Relaxed structures from a DFT study of interstitial Pt in Si3N4 (P63/m)

They can include metastable forms and reference structures, such as a clean host or a free molecule. Learned potentials proposed many of the starting structures, and made any amorphous part.

A periodic cell (N48PtSi36, charge +4), relaxed in r2SCAN:
85
Lattice="3.8028 -6.5866 5.8122 -7.6055 0 5.8122 -3.8028 -6.5866 -5.8122" pbc="T T T"
N -2.757 -8.794 -2.185
N -6.263 -6.396 -2.187
N -2.428 -4.559 -2.184
N -1.027 -10.964 -0.696
Si -3.587 -9.258 -0.733
N -5.182 -8.574 -0.729
N -8.998 -6.81 -0.695
N -1.408 -6.771 -0.728
Si -6.247 -5.443 -0.734
Si -1.609 -5.048 -0.733
N -4.854 -4.409 -0.729
N -1.418 -1.978 -0.697
N -2.775 -8.759 0.717
Si -6.02 -8.12 0.721
Si -1.382 -7.724 0.721
N -6.221 -6.397 0.714
N -2.448 -4.594 0.718
Si -4.042 -3.91 0.721
N -3.837 -2.177 0.749
Si -0.21 -10.48 0.757
N -7.622 -8.811 0.752
N 0.016 -8.769 0.75
Si -8.989 -7.757 0.76
Si -2.244 -1.515 0.757
Si -5.364 -11.58 2.116
Si 1.285 -5.431 2.117
Si -7.364 -2.743 2.116
Si -2.411 -12.022 2.19
N -3.795 -10.975 2.177
N -1.026 -10.999 2.186
Si -3.588 -9.245 2.158
N -5.201 -8.608 2.173
N -9.03 -6.79 2.188
N -1.367 -6.772 2.175
Si -6.233 -5.451 2.157
Si -9.226 -5.081 2.191
Si -1.621 -5.055 2.159
N -7.627 -4.403 2.175
N -4.872 -4.375 2.174
N -0.019 -4.37 2.178
Si 0.193 -2.647 2.191
N -1.387 -1.963 2.187
N -6.362 -11.402 3.608
Si -0.238 -10.51 3.641
N -7.607 -8.765 3.625
N -2.8 -8.755 3.612
N -0.031 -8.78 3.622
Si -6.008 -8.086 3.609
Si -9.001 -7.718 3.643
Si -1.415 -7.732 3.61
N -6.205 -6.377 3.612
N 1.62 -6.383 3.611
N -2.44 -4.619 3.613
Si -4.019 -3.935 3.61
N -3.807 -2.212 3.622
N -6.711 -1.964 3.608
Si -2.206 -1.526 3.641
Si -7.87 -10.425 3.685
Si 1.537 -8.175 3.683
Si -5.11 -1.149 3.684
N -3.842 -10.985 5.05
Si -3.616 -9.274 5.042
Si -6.246 -5.411 5.041
Si -1.583 -5.066 5.043
N -7.612 -4.357 5.048
Si -5.397 -11.693 5.136
N -5.195 -8.567 5.065
N -1.405 -6.788 5.065
Si 1.399 -5.4 5.135
N -4.842 -4.397 5.065
N 0.01 -4.405 5.051
Si -7.448 -2.657 5.136
N -6.236 -11.187 6.547
N -2.8 -8.791 6.496
Si -6.035 -8.06 6.476
Si -1.423 -7.768 6.476
N -6.236 -6.357 6.496
N 1.381 -6.379 6.547
N -2.409 -4.603 6.497
Si -3.984 -3.924 6.476
N -6.591 -2.184 6.548
N -5.07 -8.352 8.004
N -1.642 -6.786 8.001
N -4.719 -4.618 8.005
Pt -3.813 -6.585 8.712

A periodic cell (N48PtSi36, charge +2), relaxed in r2SCAN:
85
Lattice="3.8028 -6.5866 5.8122 -7.6055 0 5.8122 -3.8028 -6.5866 -5.8122" pbc="T T T"
N -2.773 -8.772 -2.191
N -6.222 -6.396 -2.187
N -2.426 -4.599 -2.175
N -0.983 -10.996 -0.718
Si -3.581 -9.272 -0.742
N -5.184 -8.591 -0.738
N -8.997 -6.773 -0.707
N -1.412 -6.775 -0.727
Si -6.215 -5.443 -0.724
Si -1.595 -5.054 -0.728
N -4.816 -4.422 -0.718
N -1.442 -2.031 -0.712
Si -0.194 -10.499 0.745
N -7.62 -8.801 0.742
N -2.789 -8.755 0.71
N -0.03 -8.787 0.707
Si -6.01 -8.123 0.721
Si -8.988 -7.736 0.742
Si -1.391 -7.733 0.716
N -6.193 -6.402 0.718
N -2.422 -4.586 0.73
Si -4.025 -3.905 0.734
Si -2.248 -1.533 0.738
N -3.854 -2.167 0.769
Si 1.357 -5.457 2.126
Si -7.455 -2.722 2.119
Si -2.388 -12.028 2.178
Si -5.353 -11.527 2.185
N -3.751 -10.975 2.158
N -1.001 -11.015 2.183
Si -3.582 -9.246 2.162
N -5.179 -8.579 2.167
N -9.024 -6.788 2.184
N -1.383 -6.782 2.18
Si -6.215 -5.455 2.169
Si -9.204 -5.068 2.188
Si -1.59 -5.059 2.17
N -7.595 -4.417 2.192
N -4.832 -4.405 2.184
N 0.027 -4.393 2.176
Si 0.203 -2.658 2.182
N -1.394 -1.992 2.177
Si -0.22 -10.519 3.642
N -7.615 -8.761 3.612
N -0.052 -8.79 3.646
N -2.801 -8.75 3.62
Si 1.55 -8.237 3.62
Si -6.006 -8.11 3.616
Si -8.995 -7.723 3.635
Si -1.414 -7.736 3.628
N -6.187 -6.389 3.621
N 1.658 -6.443 3.584
N -2.409 -4.599 3.627
Si -4.005 -3.933 3.623
N -3.83 -2.198 3.628
N -6.75 -1.967 3.596
Si -2.213 -1.532 3.634
N -6.125 -11.044 3.665
Si -7.757 -10.455 3.686
Si -5.16 -1.133 3.68
N 0.05 -4.424 5.036
Si -5.358 -11.622 5.113
N -3.773 -10.976 5.097
Si -3.608 -9.264 5.059
N -5.187 -8.563 5.072
N -1.415 -6.783 5.084
Si -6.223 -5.443 5.062
Si 1.446 -5.435 5.097
Si -1.556 -5.057 5.067
N -7.59 -4.377 5.063
N -4.812 -4.422 5.085
Si -7.452 -2.664 5.116
N -6.221 -11.2 6.545
N -2.821 -8.767 6.524
Si -6.05 -8.141 6.504
Si -1.446 -7.742 6.519
N -6.213 -6.404 6.513
N 1.415 -6.393 6.533
N -2.361 -4.56 6.518
Si -3.957 -3.926 6.501
N -6.597 -2.17 6.532
N -5.283 -8.72 7.953
N -1.659 -6.735 8.033
N -4.657 -4.624 8.021
Pt -3.802 -6.588 8.719

A periodic cell (N48PtSi36, charge +2, atomic moments summing to 1.8 μB), relaxed in r2SCAN:
85
Lattice="3.8028 -6.5866 5.8122 -7.6055 0 5.8122 -3.8028 -6.5866 -5.8122" pbc="T T T"
N -2.776 -8.786 -2.182
N -6.229 -6.399 -2.183
N -2.43 -4.598 -2.18
N -1.033 -10.985 -0.713
Si -3.594 -9.269 -0.728
N -5.182 -8.576 -0.726
N -9.002 -6.807 -0.711
N -1.417 -6.792 -0.725
Si -6.236 -5.449 -0.729
Si -1.605 -5.069 -0.727
N -4.839 -4.423 -0.726
N -1.403 -1.997 -0.713
Si -0.216 -10.5 0.742
N -7.617 -8.799 0.739
N -2.785 -8.768 0.723
N -0.003 -8.788 0.738
Si -6.019 -8.123 0.724
Si -8.992 -7.756 0.743
Si -1.388 -7.742 0.726
N -6.207 -6.399 0.722
N -2.443 -4.617 0.724
Si -4.031 -3.923 0.725
N -3.819 -2.2 0.738
Si -2.229 -1.53 0.741
Si -5.367 -11.614 2.147
Si 1.312 -5.434 2.146
Si -7.381 -2.738 2.147
Si -2.414 -12.032 2.186
N -3.791 -10.98 2.18
N -1.022 -11.013 2.182
Si -3.592 -9.257 2.171
N -5.194 -8.593 2.177
N -9.032 -6.802 2.184
N -1.395 -6.793 2.18
Si -6.227 -5.456 2.17
Si -9.218 -5.087 2.188
Si -1.616 -5.073 2.171
N -7.618 -4.42 2.18
N -4.848 -4.405 2.179
N -0.024 -4.385 2.18
Si 0.195 -2.667 2.187
N -1.385 -1.975 2.183
N -6.286 -11.284 3.626
Si -0.23 -10.521 3.638
N -7.611 -8.77 3.63
N -2.799 -8.766 3.627
N -0.031 -8.798 3.629
Si -6.012 -8.104 3.622
Si -9.003 -7.735 3.639
Si -1.408 -7.746 3.623
N -6.198 -6.389 3.625
N 1.487 -6.394 3.625
N -2.438 -4.631 3.627
Si -4.018 -3.938 3.623
N -3.798 -2.22 3.63
N -6.637 -2.105 3.626
Si -2.205 -1.532 3.639
Si -7.849 -10.452 3.663
Si 1.545 -8.164 3.662
Si -5.134 -1.171 3.664
Si -5.391 -11.676 5.114
N -3.818 -10.99 5.071
Si -3.605 -9.278 5.068
N -5.192 -8.576 5.078
N -1.411 -6.8 5.079
Si -6.238 -5.435 5.066
Si 1.379 -5.424 5.113
Si -1.593 -5.075 5.068
N -7.613 -4.392 5.071
N -4.835 -4.414 5.078
N -0.002 -4.405 5.071
Si -7.423 -2.686 5.114
N -6.235 -11.202 6.544
N -2.789 -8.793 6.522
Si -6.035 -8.102 6.508
Si -1.397 -7.768 6.509
N -6.227 -6.383 6.521
N 1.392 -6.392 6.542
N -2.42 -4.608 6.523
Si -4.004 -3.918 6.508
N -6.592 -2.19 6.544
N -5.14 -8.493 7.996
N -1.505 -6.797 7.997
N -4.79 -4.499 7.996
Pt -3.811 -6.595 8.717

A periodic cell (N48PtSi36), relaxed in r2SCAN:
85
Lattice="3.8028 -6.5866 5.8122 -7.6055 0 5.8122 -3.8028 -6.5866 -5.8122" pbc="T T T"
N -2.779 -8.771 -2.176
N -6.205 -6.384 -2.177
N -2.423 -4.607 -2.175
N -1.013 -11.018 -0.721
Si -3.591 -9.254 -0.721
N -5.17 -8.54 -0.725
N -9.036 -6.788 -0.719
N -1.432 -6.796 -0.722
Si -6.217 -5.439 -0.722
Si -1.599 -5.071 -0.72
N -4.808 -4.431 -0.725
N -1.36 -1.958 -0.72
Si -0.209 -10.512 0.735
N -7.615 -8.775 0.728
N -2.78 -8.771 0.731
N -0.004 -8.796 0.728
Si -6.014 -8.108 0.73
Si -8.998 -7.739 0.736
Si -1.383 -7.745 0.731
N -6.205 -6.384 0.729
N -2.423 -4.609 0.732
Si -4.013 -3.916 0.73
N -3.791 -2.196 0.728
Si -2.202 -1.515 0.735
Si -2.426 -12.019 2.187
Si -5.418 -11.631 2.185
N -3.805 -10.984 2.185
N -1.02 -11.007 2.185
Si -3.594 -9.267 2.181
N -5.173 -8.549 2.181
N -9.021 -6.788 2.187
N -1.423 -6.795 2.182
Si 1.373 -5.469 2.185
Si -6.227 -5.43 2.178
Si -9.193 -5.063 2.189
Si -1.586 -5.067 2.181
N -7.607 -4.388 2.185
N -4.813 -4.425 2.182
N 0.006 -4.393 2.186
Si -7.36 -2.666 2.185
Si 0.213 -2.682 2.189
N -1.369 -1.971 2.185
Si -0.211 -10.508 3.635
N -7.608 -8.773 3.639
N -2.781 -8.776 3.631
N -0.007 -8.792 3.638
Si -6.008 -8.104 3.633
Si -8.993 -7.739 3.638
Si -1.388 -7.741 3.633
N -6.208 -6.38 3.629
N -2.419 -4.607 3.632
Si -4.012 -3.92 3.634
N -3.794 -2.2 3.638
Si -2.205 -1.519 3.635
N -6.182 -11.108 3.665
Si -7.801 -10.491 3.66
Si 1.576 -8.099 3.662
N 1.299 -6.389 3.667
N -6.525 -2.272 3.667
Si -5.185 -1.174 3.662
Si -5.384 -11.644 5.099
N -3.794 -10.992 5.089
Si -3.583 -9.282 5.081
N -5.159 -8.544 5.089
N -1.431 -6.785 5.09
Si -6.245 -5.434 5.081
Si 1.366 -5.428 5.099
Si -1.58 -5.051 5.082
N -7.619 -4.396 5.092
N -4.817 -4.438 5.09
N 0.005 -4.378 5.091
Si -7.391 -2.693 5.099
N -2.72 -8.86 6.516
Si -6.026 -8.1 6.52
Si -1.382 -7.759 6.52
N -6.308 -6.391 6.517
N 1.396 -6.38 6.549
N -2.379 -4.52 6.518
Si -4 -3.908 6.521
N -6.221 -11.194 6.551
N -6.584 -2.19 6.55
N -5.171 -8.523 7.998
N -1.444 -6.806 7.998
Pt -3.805 -6.596 8.007
N -4.797 -4.433 7.997

A periodic cell (N48PtSi36, charge -2), relaxed in r2SCAN:
85
Lattice="3.8028 -6.5866 5.8122 -7.6055 0 5.8122 -3.8028 -6.5866 -5.8122" pbc="T T T"
N -2.82 -8.74 -2.195
N -6.157 -6.366 -2.195
N -2.432 -4.66 -2.195
N -5.206 -8.562 -0.752
N -1.397 -6.818 -0.75
N -4.808 -4.392 -0.751
N -1.131 -10.873 -0.689
Si -3.612 -9.248 -0.742
N -8.839 -6.756 -0.685
Si -6.202 -5.427 -0.742
Si -1.596 -5.094 -0.742
N -1.429 -2.132 -0.692
Si -0.222 -10.48 0.714
N -7.592 -8.789 0.716
N -0.003 -8.77 0.717
N -2.806 -8.721 0.707
Si -6.006 -8.111 0.711
Si -8.962 -7.743 0.714
Si -1.383 -7.736 0.712
N -6.146 -6.387 0.707
N -2.456 -4.66 0.707
Si -4.02 -3.92 0.711
N -3.813 -2.208 0.712
Si -2.224 -1.543 0.713
N -3.749 -10.955 2.141
N -7.612 -4.451 2.141
N -0.046 -4.361 2.144
Si -2.39 -12.017 2.162
Si -5.347 -11.625 2.158
N -1 -10.975 2.178
Si -3.572 -9.24 2.17
N -5.163 -8.553 2.161
N -9.004 -6.824 2.18
N -1.421 -6.784 2.163
Si -6.215 -5.464 2.17
Si 1.333 -5.408 2.156
Si -9.211 -5.1 2.161
Si -1.623 -5.062 2.171
N -4.825 -4.427 2.161
Si -7.393 -2.733 2.158
Si 0.191 -2.65 2.162
N -1.409 -1.971 2.177
N -6.054 -11.003 3.621
Si -7.814 -10.697 3.623
Si -0.175 -10.458 3.62
N -7.613 -8.867 3.621
N 0.071 -8.751 3.62
N -2.749 -8.747 3.621
Si -6.038 -8.176 3.62
Si 1.747 -8.024 3.622
Si -8.966 -7.801 3.621
Si -1.316 -7.732 3.62
N -6.2 -6.423 3.62
N 1.176 -6.333 3.62
N -2.461 -4.594 3.62
Si -4.061 -3.856 3.62
N -6.507 -2.424 3.62
N -3.874 -2.148 3.62
Si -2.273 -1.513 3.62
Si -5.361 -1.048 3.624
Si -5.353 -11.636 5.083
N -3.757 -10.953 5.099
Si -3.567 -9.239 5.077
N -5.157 -8.544 5.077
N -1.427 -6.784 5.074
Si -6.217 -5.468 5.074
Si 1.347 -5.407 5.084
Si -1.626 -5.058 5.075
N -7.606 -4.444 5.098
N -4.821 -4.436 5.076
N -0.043 -4.37 5.096
Si -7.4 -2.721 5.082
N -6.25 -11.222 6.517
N -2.77 -8.753 6.543
Si -6.009 -8.129 6.531
Si -1.363 -7.728 6.531
N -6.196 -6.401 6.541
N 1.435 -6.391 6.516
N -2.443 -4.609 6.542
Si -4.034 -3.907 6.53
N -6.594 -2.151 6.515
N -5.215 -8.707 7.938
N -1.253 -6.749 7.933
N -4.931 -4.308 7.936
Pt -3.799 -6.59 9.444

A periodic cell (N48PtSi36, charge -1, atomic moments summing to 0.7 μB), relaxed in r2SCAN:
85
Lattice="3.8028 -6.5866 5.8122 -7.6055 0 5.8122 -3.8028 -6.5866 -5.8122" pbc="T T T"
N -2.78 -8.76 -2.172
N -6.193 -6.389 -2.173
N -2.433 -4.616 -2.172
N -1.025 -11.012 -0.729
Si -3.588 -9.257 -0.72
N -5.16 -8.531 -0.719
N -9.024 -6.782 -0.729
N -1.444 -6.793 -0.718
Si -6.22 -5.441 -0.721
Si -1.599 -5.069 -0.719
N -4.806 -4.442 -0.719
N -1.361 -1.972 -0.73
Si -0.225 -10.517 0.732
N -7.607 -8.751 0.715
N -2.79 -8.779 0.737
N -0.029 -8.802 0.715
Si -6.01 -8.093 0.732
Si -8.994 -7.722 0.733
Si -1.397 -7.748 0.733
N -6.206 -6.37 0.737
N -2.411 -4.614 0.738
Si -4.002 -3.925 0.732
N -3.773 -2.213 0.715
Si -2.189 -1.527 0.732
Si -2.461 -12.026 2.186
N -3.846 -11 2.185
N -1.041 -11.01 2.185
Si -3.614 -9.289 2.181
N -5.175 -8.532 2.185
N -9.014 -6.769 2.186
N -1.435 -6.805 2.185
Si -6.235 -5.402 2.181
Si -1.558 -5.075 2.182
Si -9.181 -5.032 2.187
N -4.799 -4.429 2.185
N 0.04 -4.422 2.185
N -7.6 -4.345 2.185
Si 0.235 -2.709 2.187
N -1.355 -1.988 2.184
Si -0.223 -10.516 3.635
N -2.794 -8.783 3.628
Si -6.005 -8.089 3.639
Si -8.995 -7.725 3.636
Si -1.403 -7.745 3.639
N -6.207 -6.365 3.627
N -2.406 -4.617 3.628
Si -4.001 -3.931 3.639
Si -2.191 -1.525 3.635
N -6.194 -11.089 3.674
Si -7.813 -10.464 3.652
N -0.034 -8.8 3.653
N -7.603 -8.747 3.653
Si 1.558 -8.124 3.652
N 1.29 -6.409 3.674
N -6.505 -2.268 3.675
N -3.772 -2.218 3.653
Si -5.154 -1.178 3.653
Si -5.392 -11.64 5.095
N -3.797 -10.992 5.09
Si -3.584 -9.282 5.085
N -5.161 -8.545 5.095
N -1.431 -6.787 5.096
Si -6.245 -5.433 5.084
Si 1.367 -5.439 5.094
Si -1.58 -5.052 5.086
N -7.618 -4.392 5.091
N -4.817 -4.435 5.095
N 0.008 -4.383 5.091
Si -7.383 -2.687 5.095
N -6.239 -11.207 6.547
N -2.702 -8.865 6.505
Si -6.044 -8.118 6.528
Si -1.359 -7.765 6.528
N -6.324 -6.405 6.505
N 1.416 -6.389 6.546
N -2.383 -4.498 6.506
Si -4.007 -3.884 6.528
N -6.585 -2.17 6.546
Si -3.579 -9.161 7.997
N -5.283 -8.669 7.996
N -1.261 -6.83 7.997
Pt -3.803 -6.59 7.992
Si -6.142 -5.496 7.996
Si -1.686 -5.108 7.997
N -4.865 -4.265 7.996

A periodic cell (N48PtSi36, charge +1, atomic moments summing to 0.9 μB), relaxed in r2SCAN:
85
Lattice="3.8028 -6.5866 5.8122 -7.6055 0 5.8122 -3.8028 -6.5866 -5.8122" pbc="T T T"
N -2.792 -8.758 -2.157
N -6.202 -6.384 -2.173
N -2.414 -4.607 -2.163
N -1.03 -10.985 -0.703
Si -3.602 -9.26 -0.714
N -5.191 -8.571 -0.716
N -9.054 -6.791 -0.721
N -1.404 -6.792 -0.708
Si -6.216 -5.44 -0.718
Si -1.594 -5.072 -0.707
N -4.815 -4.42 -0.722
N -1.36 -1.971 -0.716
Si -0.213 -10.499 0.746
N -2.786 -8.769 0.737
N 0.001 -8.775 0.745
N -7.604 -8.741 0.73
Si -6.007 -8.095 0.734
Si -9.006 -7.73 0.74
Si -1.394 -7.741 0.738
N -6.178 -6.38 0.737
N -2.43 -4.617 0.74
Si -4.016 -3.918 0.735
N -3.783 -2.199 0.736
Si -2.196 -1.521 0.74
Si -2.409 -12.022 2.194
Si -5.397 -11.618 2.218
N -3.804 -10.988 2.189
N -1.017 -10.994 2.197
Si -3.59 -9.264 2.187
N -5.184 -8.579 2.185
N -9.033 -6.797 2.196
N -1.401 -6.793 2.187
Si -6.205 -5.448 2.193
Si 1.374 -5.391 2.232
Si -9.204 -5.082 2.198
Si -1.607 -5.07 2.193
N -7.606 -4.436 2.204
N -4.82 -4.41 2.191
N -0.019 -4.391 2.198
Si -7.347 -2.748 2.19
Si 0.213 -2.673 2.197
N -1.372 -1.973 2.193
Si -0.2 -10.504 3.647
N -2.773 -8.779 3.636
N 0.02 -8.785 3.63
Si -6.002 -8.113 3.644
Si -1.371 -7.752 3.63
N -2.443 -4.62 3.649
Si -4.018 -3.895 3.636
N -3.807 -2.177 3.622
Si -2.209 -1.518 3.64
N -6.244 -11.172 3.654
Si -7.832 -10.456 3.666
N -7.6 -8.754 3.664
Si 1.603 -8.095 3.658
Si -8.996 -7.738 3.651
N -6.157 -6.386 3.654
N 1.405 -6.371 3.658
N -6.572 -2.233 3.651
Si -5.209 -1.177 3.663
Si -5.407 -11.651 5.102
N -3.809 -11.01 5.081
Si -3.577 -9.308 5.079
N -5.164 -8.591 5.092
N -1.404 -6.806 5.088
Si -6.199 -5.414 5.082
Si 1.371 -5.425 5.116
Si -1.603 -5.083 5.086
N -7.601 -4.414 5.123
N -4.837 -4.357 5.094
N -0.02 -4.392 5.116
Si -7.391 -2.695 5.108
N -2.704 -8.918 6.528
Si -6.011 -8.145 6.528
Si -1.375 -7.787 6.513
N -6.226 -11.185 6.56
N -6.056 -6.371 6.574
N 1.401 -6.384 6.557
N -2.492 -4.659 6.564
Si -4.062 -3.843 6.555
N -6.588 -2.181 6.553
Pt -3.799 -6.588 7.275
N -5.114 -8.519 7.993
N -1.55 -6.806 7.983
N -4.902 -4.261 8.03

A periodic cell (N48PtSi36, charge +3, atomic moments summing to 0.9 μB), relaxed in r2SCAN:
85
Lattice="3.8028 -6.5866 5.8122 -7.6055 0 5.8122 -3.8028 -6.5866 -5.8122" pbc="T T T"
N -2.767 -8.781 -2.186
N -6.251 -6.392 -2.183
N -2.432 -4.581 -2.189
N -1.044 -10.984 -0.703
Si -3.596 -9.247 -0.729
N -5.185 -8.557 -0.726
N -8.969 -6.815 -0.704
N -1.396 -6.775 -0.732
Si -6.25 -5.442 -0.732
Si -1.604 -5.05 -0.738
N -4.851 -4.418 -0.729
N -1.411 -1.955 -0.71
Si -0.219 -10.493 0.747
N 0.013 -8.779 0.745
N -2.778 -8.749 0.717
Si -6.025 -8.119 0.726
Si -8.979 -7.761 0.748
Si -1.379 -7.726 0.72
N -6.233 -6.393 0.72
N -2.445 -4.612 0.713
Si -4.034 -3.921 0.717
N -3.814 -2.203 0.724
Si -2.238 -1.51 0.749
N -7.621 -8.826 0.76
Si -5.345 -11.629 2.115
Si 1.257 -5.444 2.15
Si -7.367 -2.71 2.12
Si -2.422 -12.02 2.191
N -3.795 -10.957 2.186
N -1.028 -11.008 2.182
Si -3.589 -9.237 2.163
N -5.197 -8.587 2.177
N -9.012 -6.793 2.182
N -1.377 -6.775 2.17
Si -6.24 -5.442 2.161
Si -9.223 -5.08 2.184
Si -1.621 -5.059 2.16
N -7.628 -4.382 2.174
N -4.863 -4.387 2.175
N -0.031 -4.355 2.168
Si 0.191 -2.641 2.184
N -1.385 -1.951 2.183
N -6.353 -11.425 3.598
Si -0.237 -10.518 3.636
N -7.606 -8.786 3.626
N -0.032 -8.797 3.614
N -2.799 -8.747 3.617
Si -6.011 -8.088 3.616
Si -8.995 -7.727 3.638
Si -1.404 -7.734 3.609
N -6.222 -6.375 3.618
N 1.397 -6.373 3.643
N -2.442 -4.63 3.617
Si -4.017 -3.94 3.616
N -3.795 -2.225 3.632
N -6.689 -1.943 3.595
Si -2.205 -1.522 3.639
Si -7.867 -10.457 3.681
Si 1.518 -8.126 3.685
Si -5.083 -1.136 3.651
N -7.613 -4.343 5.04
Si -5.392 -11.7 5.123
N -3.839 -10.975 5.056
Si -3.607 -9.261 5.053
N -5.192 -8.554 5.076
N -1.396 -6.792 5.062
Si -6.255 -5.408 5.052
Si 1.351 -5.406 5.126
Si -1.588 -5.071 5.05
N -4.84 -4.41 5.072
N -0.013 -4.378 5.075
Si -7.442 -2.636 5.116
N -6.24 -11.2 6.537
N -2.783 -8.77 6.504
Si -6.039 -8.054 6.489
Si -1.375 -7.761 6.485
N -6.265 -6.353 6.505
N 1.372 -6.376 6.55
N -2.415 -4.627 6.51
Si -3.99 -3.946 6.497
N -6.592 -2.172 6.54
N -5.079 -8.329 8.015
N -1.421 -6.795 7.969
N -4.742 -4.638 8.017
Pt -3.814 -6.584 8.713

A periodic cell (N48PtSi36, charge -2), relaxed in r2SCAN:
85
Lattice="3.8028 -6.5866 5.8122 -7.6055 0 5.8122 -3.8028 -6.5866 -5.8122" pbc="T T T"
N -2.806 -8.742 -2.173
N -6.239 -6.368 -2.192
N -2.442 -4.595 -2.19
N -1.024 -10.992 -0.73
Si -3.601 -9.231 -0.719
N -5.17 -8.5 -0.71
N -9.035 -6.766 -0.727
N -1.456 -6.744 -0.716
Si -6.279 -5.417 -0.737
Si -1.582 -4.993 -0.738
N -4.848 -4.428 -0.722
N -1.384 -1.924 -0.731
Si -0.226 -10.48 0.726
N -7.641 -8.788 0.72
N -0.006 -8.766 0.716
N -2.775 -8.747 0.733
Si -6.065 -8.075 0.71
Si -9.005 -7.722 0.725
Si -1.374 -7.705 0.725
N -6.398 -6.381 0.679
N -2.325 -4.365 0.666
N -3.83 -2.186 0.692
Si -2.248 -1.53 0.718
Si -4.064 -3.973 0.798
Si -2.44 -12.008 2.174
Si -5.408 -11.643 2.181
N -3.819 -10.953 2.181
N -1.032 -10.985 2.182
Si -3.613 -9.231 2.177
N -5.239 -8.571 2.176
N -9.082 -6.781 2.178
N -1.317 -6.756 2.177
Pt -3.885 -6.187 2.189
Si -6.142 -5.425 2.174
Si 1.339 -5.414 2.175
Si -9.208 -5.05 2.172
Si -1.684 -5.005 2.179
N -7.635 -4.418 2.163
N -0.023 -4.369 2.183
N -5.248 -3.852 2.173
Si -7.266 -2.738 2.169
Si 0.184 -2.659 2.182
N -1.379 -1.914 2.178
Si -4.051 -3.985 3.549
N -6.255 -11.191 3.627
Si -7.843 -10.493 3.618
N -7.66 -8.778 3.63
N -0.001 -8.772 3.623
N -2.782 -8.735 3.619
Si -6.08 -8.081 3.635
Si 1.612 -8.103 3.607
Si -9.019 -7.704 3.636
Si -1.364 -7.71 3.63
N 1.403 -6.368 3.626
Si -2.24 -1.524 3.636
Si -5.187 -1.149 3.635
Si -0.227 -10.49 3.653
N -6.396 -6.388 3.668
N -2.309 -4.364 3.695
N -3.818 -2.194 3.657
N -6.642 -2.07 3.663
Si -5.415 -11.633 5.083
N -3.835 -10.928 5.057
Si -3.622 -9.21 5.068
N -5.217 -8.539 5.06
N -1.406 -6.741 5.066
Si -6.256 -5.425 5.082
Si 1.379 -5.428 5.085
Si -1.574 -5.005 5.091
N -4.824 -4.448 5.067
N 0.025 -4.362 5.122
N -7.593 -4.342 5.071
Si -7.413 -2.623 5.086
N -6.256 -11.19 6.531
N -2.847 -8.647 6.481
Si -1.389 -7.722 6.519
N -6.219 -6.372 6.543
N 1.391 -6.371 6.535
N -2.433 -4.598 6.546
Si -4.032 -3.919 6.511
N -6.607 -2.154 6.545
Si -6.001 -8.099 6.55
N -5.15 -8.575 7.98
N -1.406 -6.776 7.986
N -4.84 -4.411 7.977
